Relaxed structures: Ba2TaN3

In Ba2TaN3, one N atom in 12 (site 1 of 4) was replaced by C, P or As. All runs used one cell of 24 atoms, in which the atoms and the lattice relaxed.

Ba2TaN3 (C2/c), relaxed in r2SCAN+D3(BJ)-ATM:
{"group": "C2/c", "cell": {"a": 6.145, "b": 11.81, "c": 13.256, "beta": 91.32}, "sites": [["Ba", "8f", 0.2436, 0.1145, 0.924], ["Ba", "8f", 0.2474, 0.1981, 0.3583], ["N", "4e", 0, 0.0078, 0.75], ["N", "4e", 0, 0.4367, 0.25], ["N", "8f", 0.1893, 0.3429, 0.8706], ["N", "8f", 0.2249, 0.0903, 0.5495], ["Ta", "8f", 0.2396, 0.4978, 0.8336]]}

C substituting for N (site 1 of 4) in Ba2TaN3 (C2/c), 1 in 12, spin-polarized, relaxed in HSE06:
24
Lattice="-6.2299 0 0.0031 -3.115 5.9171 0.0016 0.2603 0 -13.3434" pbc="T T T"
N -4.568 1.088 -12.679
Ba -1.242 1.338 -12.345
N -7.121 4.064 -11.669
Ba -4.434 3.585 -11.503
Ta -7.436 5.879 -11.158
N -2.92 0.757 -10.006
C -2.92 5.87 -10.006
Ta -4.633 5.879 -8.85
Ba -7.635 3.585 -8.506
N -4.948 4.064 -8.34
Ba -4.598 1.338 -7.667
N -1.272 1.088 -7.333
N -7.85 4.84 -5.964
Ba -4.512 4.565 -5.624
N -4.211 1.861 -4.967
Ba -1.495 2.325 -4.807
Ta -4.533 0.045 -4.443
N -6.165 5.257 -3.333
N -3.05 5.859 -3.334
Ta -1.567 0.045 -2.226
Ba -4.605 2.325 -1.861
N -1.889 1.861 -1.702
Ba -7.818 4.565 -1.042
N -4.48 4.84 -0.702

C substituting for N (site 1 of 4) in Ba2TaN3 (C2/c), 1 in 12, spin-polarized, relaxed in PBEsol:
24
Lattice="-6.1621 0 0.0147 -3.0811 5.8574 0.0074 0.2825 0 -13.2362" pbc="T T T"
N -4.522 1.075 -12.593
Ba -1.211 1.327 -12.24
N -6.987 4.009 -11.566
Ba -4.343 3.531 -11.375
Ta -7.332 5.829 -11.048
N -2.869 0.831 -9.92
C -2.869 5.825 -9.92
Ta -4.569 5.829 -8.777
Ba -7.557 3.531 -8.45
N -4.913 4.009 -8.259
Ba -4.528 1.327 -7.6
N -1.216 1.075 -7.247
N -7.776 4.796 -5.926
Ba -4.442 4.518 -5.574
N -4.095 1.85 -4.915
Ba -1.434 2.322 -4.747
Ta -4.458 0.034 -4.395
N -6.092 5.091 -3.294
N -3.01 5.817 -3.302
Ta -1.563 0.034 -2.209
Ba -4.587 2.322 -1.856
N -1.926 1.85 -1.688
Ba -7.741 4.518 -1.015
N -4.407 4.796 -0.662

C substituting for N (site 1 of 4) in Ba2TaN3 (C2/c), 1 in 12, spin-polarized, relaxed in r2SCAN:
24
Lattice="-6.2211 0 0.0065 -3.1106 5.9243 0.0033 0.2672 0 -13.3687" pbc="T T T"
N -4.549 1.085 -12.708
Ba -1.246 1.342 -12.371
N -7.115 4.067 -11.668
Ba -4.41 3.58 -11.503
Ta -7.423 5.895 -11.168
N -2.91 0.781 -10.023
C -2.91 5.907 -10.023
Ta -4.618 5.895 -8.872
Ba -7.631 3.58 -8.536
N -4.927 4.067 -8.372
Ba -4.574 1.342 -7.675
N -1.271 1.085 -7.339
N -7.825 4.851 -5.98
Ba -4.508 4.569 -5.637
N -4.207 1.863 -4.953
Ba -1.471 2.338 -4.799
Ta -4.522 0.036 -4.444
N -6.154 5.233 -3.336
N -3.044 5.843 -3.339
Ta -1.566 0.036 -2.233
Ba -4.617 2.338 -1.879
N -1.881 1.863 -1.725
Ba -7.801 4.569 -1.034
N -4.483 4.851 -0.692

C substituting for N (site 1 of 4) in Ba2TaN3 (C2/c), 1 in 12, spin-polarized, relaxed in r2SCAN+D3(BJ)-ATM:
24
Lattice="-6.1921 0 0.0134 -3.0961 5.9035 0.0067 0.2808 0 -13.3202" pbc="T T T"
N -4.518 1.081 -12.667
Ba -1.227 1.343 -12.328
N -7.062 4.054 -11.606
Ba -4.364 3.562 -11.446
Ta -7.373 5.883 -11.118
N -2.885 0.819 -9.983
C -2.885 5.897 -9.983
Ta -4.59 5.883 -8.835
Ba -7.599 3.562 -8.508
N -4.901 4.054 -8.347
Ba -4.544 1.343 -7.639
N -1.253 1.081 -7.3
N -7.786 4.834 -5.96
Ba -4.48 4.549 -5.616
N -4.171 1.855 -4.92
Ba -1.444 2.336 -4.769
Ta -4.491 0.027 -4.423
N -6.122 5.171 -3.317
N -3.026 5.813 -3.323
Ta -1.56 0.027 -2.224
Ba -4.608 2.336 -1.877
N -1.88 1.855 -1.727
Ba -7.764 4.549 -1.017
N -4.458 4.834 -0.674

P substituting for N (site 1 of 4) in Ba2TaN3 (C2/c), 1 in 12, relaxed in HSE06:
24
Lattice="-6.4871 0 0.1027 -3.2435 5.8666 0.0514 0.4867 0 -13.535" pbc="T T T"
N -4.133 1.042 -12.898
Ba -1.25 1.358 -12.59
N -7.085 3.98 -11.875
Ba -4.52 3.486 -11.616
Ta -7.413 5.766 -11.34
N -2.879 0.58 -10.1
P -6.122 0.225 -10.049
Ta -4.831 5.766 -8.757
Ba -7.724 3.486 -8.481
N -5.159 3.98 -8.222
Ba -4.507 1.358 -7.609
N -1.624 1.042 -7.302
N -8.097 4.815 -5.886
Ba -4.734 4.536 -5.537
N -4.406 1.876 -4.924
Ba -1.625 2.317 -4.829
Ta -4.708 0.061 -4.402
N -6.365 5.346 -3.281
N -3.122 5.772 -3.332
Ta -1.536 0.061 -2.262
Ba -4.618 2.317 -1.836
N -1.838 1.876 -1.741
Ba -7.997 4.536 -1.025
N -4.633 4.815 -0.677

P substituting for N (site 1 of 4) in Ba2TaN3 (C2/c), 1 in 12, relaxed in PBEsol:
24
Lattice="-6.4205 0 0.1128 -3.2102 5.8103 0.0564 0.5046 0 -13.4181" pbc="T T T"
N -4.085 1.034 -12.808
Ba -1.224 1.348 -12.473
N -6.969 3.925 -11.752
Ba -4.429 3.442 -11.489
Ta -7.319 5.719 -11.226
P -6.042 0.248 -9.951
N -2.832 0.652 -10.007
Ta -4.765 5.719 -8.676
Ba -7.655 3.442 -8.412
N -5.115 3.925 -8.15
Ba -4.44 1.348 -7.542
N -1.579 1.034 -7.207
N -8.048 4.771 -5.853
Ba -4.644 4.493 -5.483
N -4.292 1.862 -4.873
Ba -1.568 2.305 -4.767
Ta -4.639 0.048 -4.358
N -3.084 5.738 -3.298
N -6.294 5.192 -3.242
Ta -1.529 0.048 -2.239
Ba -4.6 2.305 -1.83
N -1.876 1.862 -1.724
Ba -7.945 4.493 -1
N -4.541 4.771 -0.63

P substituting for N (site 1 of 4) in Ba2TaN3 (C2/c), 1 in 12, relaxed in r2SCAN:
24
Lattice="-6.4711 0 0.104 -3.2355 5.8777 0.052 0.488 0 -13.5485" pbc="T T T"
N -4.136 1.039 -12.917
Ba -1.242 1.364 -12.611
N -7.065 3.992 -11.852
Ba -4.49 3.482 -11.595
Ta -7.394 5.792 -11.339
P -6.105 0.249 -10.057
N -2.87 0.635 -10.109
Ta -4.817 5.792 -8.776
Ba -7.72 3.482 -8.519
N -5.145 3.992 -8.263
Ba -4.497 1.364 -7.608
N -1.603 1.039 -7.301
N -8.085 4.828 -5.899
Ba -4.706 4.542 -5.552
N -4.395 1.873 -4.907
Ba -1.583 2.328 -4.818
Ta -4.692 0.047 -4.401
N -6.349 5.309 -3.283
N -3.114 5.764 -3.335
Ta -1.536 0.047 -2.269
Ba -4.645 2.328 -1.852
N -1.832 1.873 -1.763
Ba -7.992 4.542 -1.014
N -4.613 4.828 -0.667

P substituting for N (site 1 of 4) in Ba2TaN3 (C2/c), 1 in 12, relaxed in r2SCAN+D3(BJ)-ATM:
24
Lattice="-6.4326 0 0.1115 -3.2163 5.8601 0.0557 0.5015 0 -13.4958" pbc="T T T"
N -4.111 1.036 -12.873
Ba -1.211 1.367 -12.563
N -6.997 3.984 -11.778
Ba -4.428 3.466 -11.529
Ta -7.33 5.786 -11.283
N -2.84 0.692 -10.066
P -6.056 0.255 -10.01
Ta -4.782 5.786 -8.738
Ba -7.684 3.466 -8.492
N -5.116 3.984 -8.243
Ba -4.47 1.367 -7.569
N -1.569 1.036 -7.259
N -8.045 4.812 -5.879
Ba -4.661 4.523 -5.531
N -4.353 1.862 -4.872
Ba -1.545 2.325 -4.788
Ta -4.654 0.035 -4.38
N -6.307 5.243 -3.262
N -3.091 5.738 -3.318
Ta -1.527 0.035 -2.257
N -1.828 1.862 -1.764
Ba -4.637 2.325 -1.848
Ba -7.954 4.523 -0.994
N -4.569 4.812 -0.645

As substituting for N (site 1 of 4) in Ba2TaN3 (C2/c), 1 in 12, relaxed in HSE06:
24
Lattice="-6.5611 0 0.108 -3.2805 5.8564 0.054 0.5011 0 -13.6118" pbc="T T T"
N -4.106 1.044 -12.975
Ba -1.292 1.36 -12.692
N -7.153 3.959 -11.997
Ba -4.594 3.48 -11.711
Ta -7.466 5.733 -11.431
N -2.905 0.482 -10.155
As -6.185 0.284 -10.101
Ta -4.904 5.733 -8.77
Ba -7.777 3.48 -8.491
N -5.217 3.959 -8.205
Ba -4.517 1.36 -7.618
N -1.703 1.044 -7.335
N -8.16 4.81 -5.893
Ba -4.82 4.532 -5.539
N -4.468 1.883 -4.937
Ba -1.682 2.316 -4.854
Ta -4.766 0.069 -4.412
N -6.436 5.385 -3.295
N -3.155 5.754 -3.349
Ta -1.544 0.069 -2.286
N -1.842 1.883 -1.761
Ba -4.629 2.316 -1.844
Ba -8.051 4.532 -1.051
N -4.712 4.81 -0.697

As substituting for N (site 1 of 4) in Ba2TaN3 (C2/c), 1 in 12, relaxed in PBEsol:
24
Lattice="-6.4921 0 0.1179 -3.2461 5.7993 0.0589 0.5182 0 -13.4926" pbc="T T T"
N -4.059 1.035 -12.884
Ba -1.265 1.349 -12.571
N -7.033 3.902 -11.871
Ba -4.498 3.438 -11.585
Ta -7.371 5.685 -11.317
N -2.857 0.556 -10.061
As -6.103 0.309 -10.002
Ta -4.836 5.685 -8.687
Ba -7.709 3.438 -8.418
N -5.174 3.902 -8.132
Ba -4.449 1.349 -7.55
N -1.656 1.035 -7.237
N -8.121 4.764 -5.861
Ba -4.714 4.489 -5.485
N -4.349 1.868 -4.886
Ba -1.616 2.3 -4.791
Ta -4.696 0.056 -4.368
N -6.363 5.227 -3.255
N -3.117 5.727 -3.314
Ta -1.537 0.056 -2.261
Ba -4.617 2.3 -1.837
N -1.884 1.868 -1.742
Ba -8.011 4.489 -1.026
N -4.604 4.764 -0.65

As substituting for N (site 1 of 4) in Ba2TaN3 (C2/c), 1 in 12, relaxed in r2SCAN:
24
Lattice="-6.5384 0 0.1125 -3.2692 5.8686 0.0563 0.5086 0 -13.6159" pbc="T T T"
N -4.104 1.039 -12.986
Ba -1.27 1.368 -12.7
N -7.11 3.974 -11.956
Ba -4.544 3.474 -11.677
Ta -7.43 5.763 -11.417
N -2.888 0.56 -10.156
As -6.157 0.296 -10.099
Ta -4.884 5.763 -8.782
Ba -7.77 3.474 -8.521
N -5.204 3.974 -8.243
Ba -4.505 1.368 -7.611
N -1.672 1.039 -7.326
N -8.156 4.824 -5.9
Ba -4.769 4.539 -5.55
N -4.445 1.878 -4.915
Ba -1.624 2.326 -4.838
Ta -4.742 0.053 -4.406
N -6.411 5.335 -3.291
N -3.142 5.756 -3.348
Ta -1.542 0.053 -2.289
Ba -4.66 2.326 -1.857
N -1.839 1.878 -1.78
Ba -8.054 4.539 -1.033
N -4.667 4.824 -0.683

As substituting for N (site 1 of 4) in Ba2TaN3 (C2/c), 1 in 12, relaxed in r2SCAN+D3(BJ)-ATM:
24
Lattice="-6.4973 0 0.1219 -3.2486 5.8515 0.0609 0.5258 0 -13.5591" pbc="T T T"
N -4.074 1.034 -12.938
Ba -1.234 1.371 -12.648
N -7.03 3.966 -11.87
Ba -4.474 3.455 -11.603
Ta -7.359 5.759 -11.354
N -2.854 0.632 -10.108
As -6.103 0.297 -10.047
Ta -4.847 5.759 -8.741
Ba -7.732 3.455 -8.492
N -5.176 3.966 -8.225
Ba -4.475 1.371 -7.569
N -1.634 1.034 -7.278
N -8.115 4.808 -5.877
Ba -4.717 4.521 -5.528
N -4.401 1.867 -4.877
Ba -1.58 2.323 -4.805
Ta -4.703 0.041 -4.383
N -6.366 5.267 -3.268
N -3.117 5.731 -3.329
Ta -1.532 0.041 -2.275
Ba -4.654 2.323 -1.852
N -1.833 1.867 -1.78
Ba -8.014 4.521 -1.008
N -4.616 4.808 -0.659
